Relaxed structures: CrMn2AuN

In CrMn2AuN, every Mn atom was replaced by Mg, Fe or Ni. Each began in the structure of CrMn2AuN, and the atoms and the lattice relaxed within its symmetry.

CrMn2AuN (P4/mmm), spin-polarized, relaxed in r2SCAN (VASP) (doubtful):
{"group": "P4/mmm", "cell": {"a": 4.056, "c": 3.978}, "sites": [["Au", "1c", 0.5, 0.5, 0], ["Cr", "1a", 0, 0, 0], ["Mn", "2e", 0, 0.5, 0.5], ["N", "1b", 0, 0, 0.5]]}

CrNi2AuN (P4/mmm), spin-polarized, not the ground state, relaxed in r2SCAN (VASP) (doubtful):
{"group": "P4/mmm", "cell": {"a": 3.877, "c": 3.879}, "sites": [["Au", "1c", 0.5, 0.5, 0], ["Cr", "1a", 0, 0, 0], ["N", "1b", 0, 0, 0.5], ["Ni", "2e", 0, 0.5, 0.5]]}
